Relaxed structures: CaAu7

One point defect at a time was put into CaAu7: Ca vacancy; Au vacancy (next to 12 Au); Au vacancy (next to 10 Au and 2 Ca). The perfect cell has 32 atoms. Its lattice was held, and the atoms relaxed.

CaAu7 (Fm-3m), relaxed in r2SCAN (our DFT code):
{"group": "Fm-3m", "cell": {"a": 8.383}, "sites": [["Au", "4b", 0, 0, 0.5], ["Au", "24d", 0, 0.25, 0.25], ["Ca", "4a", 0, 0, 0]]}

CaAu7 (Fm-3m), relaxed in PBEsol (VASP):
{"group": "Fm-3m", "cell": {"a": 8.289}, "sites": [["Au", "4b", 0, 0, 0.5], ["Au", "24d", 0, 0.25, 0.25], ["Ca", "4a", 0, 0, 0]]}

CaAu7 (Fm-3m), relaxed in r2SCAN+SOC (our DFT code):
{"group": "Fm-3m", "cell": {"a": 8.352}, "sites": [["Au", "4b", 0, 0, 0.5], ["Au", "24d", 0, 0.25, 0.25], ["Ca", "4a", 0, 0, 0]]}

A neutral Ca vacancy in CaAu7 (Fm-3m), 32-atom cell, relaxed in r2SCAN (our DFT code):
{"group": "Pm-3m", "cell": {"a": 8.383}, "sites": [["Au", "1b", 0.5, 0.5, 0.5], ["Au", "3d", 0, 0, 0.5], ["Au", "12i", 0, 0.2431, 0.2431], ["Au", "12j", 0.2483, 0.2483, 0.5], ["Ca", "3c", 0, 0.5, 0.5]]}

A neutral Ca vacancy in CaAu7 (Fm-3m), 32-atom cell, relaxed in PBEsol (VASP):
{"group": "Pm-3m", "cell": {"a": 8.289}, "sites": [["Au", "1b", 0.5, 0.5, 0.5], ["Au", "3d", 0, 0, 0.5], ["Au", "12i", 0, 0.2432, 0.2432], ["Au", "12j", 0.2483, 0.2483, 0.5], ["Ca", "3c", 0, 0.5, 0.5]]}

A neutral Ca vacancy in CaAu7 (Fm-3m), 32-atom cell, relaxed in r2SCAN+SOC (our DFT code):
{"group": "Pm-3m", "cell": {"a": 8.352}, "sites": [["Au", "1b", 0.5, 0.5, 0.5], ["Au", "3d", 0, 0, 0.5], ["Au", "12i", 0, 0.2429, 0.2429], ["Au", "12j", 0.2483, 0.2483, 0.5], ["Ca", "3c", 0, 0.5, 0.5]]}

A neutral Au vacancy (next to 12 Au) in CaAu7 (Fm-3m), 32-atom cell, relaxed in r2SCAN (our DFT code):
{"group": "Pm-3m", "cell": {"a": 8.383}, "sites": [["Au", "3d", 0, 0, 0.5], ["Au", "12i", 0, 0.2505, 0.2505], ["Au", "12j", 0.2556, 0.2556, 0.5], ["Ca", "1a", 0, 0, 0], ["Ca", "3c", 0, 0.5, 0.5]]}

A neutral Au vacancy (next to 12 Au) in CaAu7 (Fm-3m), 32-atom cell, relaxed in PBEsol (VASP):
{"group": "Pm-3m", "cell": {"a": 8.289}, "sites": [["Au", "3d", 0, 0, 0.5], ["Au", "12i", 0, 0.2505, 0.2505], ["Au", "12j", 0.2549, 0.2549, 0.5], ["Ca", "1a", 0, 0, 0], ["Ca", "3c", 0, 0.5, 0.5]]}

A neutral Au vacancy (next to 12 Au) in CaAu7 (Fm-3m), 32-atom cell, relaxed in r2SCAN+SOC (our DFT code):
{"group": "Pm-3m", "cell": {"a": 8.352}, "sites": [["Au", "3d", 0, 0, 0.5], ["Au", "12i", 0, 0.2505, 0.2505], ["Au", "12j", 0.2555, 0.2555, 0.5], ["Ca", "1a", 0, 0, 0], ["Ca", "3c", 0, 0.5, 0.5]]}

A neutral Au vacancy (next to 10 Au and 2 Ca) in CaAu7 (Fm-3m), 32-atom cell, relaxed in r2SCAN (our DFT code):
{"group": "Cmmm", "cell": {"a": 11.855, "b": 11.855, "c": 8.383}, "sites": [["Au", "2b", 0, 0.5, 0], ["Au", "2c", 0, 0.5, 0.5], ["Au", "2d", 0, 0, 0.5], ["Au", "4e", 0.25, 0.25, 0], ["Au", "4f", 0.25, 0.25, 0.5], ["Au", "4g", 0.2158, 0, 0], ["Au", "4j", 0, 0.2596, 0.5], ["Au", "16r", 0.1237, 0.3749, 0.235], ["Au", "16r", 0.1268, 0.1244, 0.2629], ["Ca", "4h", 0.2404, 0.5, 0.5], ["Ca", "4i", 0, 0.2183, 0]]}

A neutral Au vacancy (next to 10 Au and 2 Ca) in CaAu7 (Fm-3m), 32-atom cell, relaxed in PBEsol (VASP):
{"group": "Cmmm", "cell": {"a": 11.723, "b": 11.723, "c": 8.289}, "sites": [["Au", "2b", 0, 0.5, 0], ["Au", "2c", 0, 0.5, 0.5], ["Au", "2d", 0, 0, 0.5], ["Au", "4e", 0.25, 0.25, 0], ["Au", "4f", 0.25, 0.25, 0.5], ["Au", "4g", 0.2294, 0, 0], ["Au", "4j", 0, 0.2566, 0.5], ["Au", "16r", 0.1239, 0.3746, 0.2392], ["Au", "16r", 0.1264, 0.1236, 0.2594], ["Ca", "4h", 0.2427, 0.5, 0.5], ["Ca", "4i", 0, 0.2236, 0]]}

A neutral Au vacancy (next to 10 Au and 2 Ca) in CaAu7 (Fm-3m), 32-atom cell, relaxed in r2SCAN+SOC (our DFT code):
{"group": "Cmmm", "cell": {"a": 11.811, "b": 11.811, "c": 8.352}, "sites": [["Au", "2b", 0, 0.5, 0], ["Au", "2c", 0, 0.5, 0.5], ["Au", "2d", 0, 0, 0.5], ["Au", "4e", 0.25, 0.25, 0], ["Au", "4f", 0.25, 0.25, 0.5], ["Au", "4g", 0.2158, 0, 0], ["Au", "4j", 0, 0.2596, 0.5], ["Au", "16r", 0.1237, 0.3749, 0.2351], ["Au", "16r", 0.1269, 0.1245, 0.2631], ["Ca", "4h", 0.2405, 0.5, 0.5], ["Ca", "4i", 0, 0.2183, 0]]}
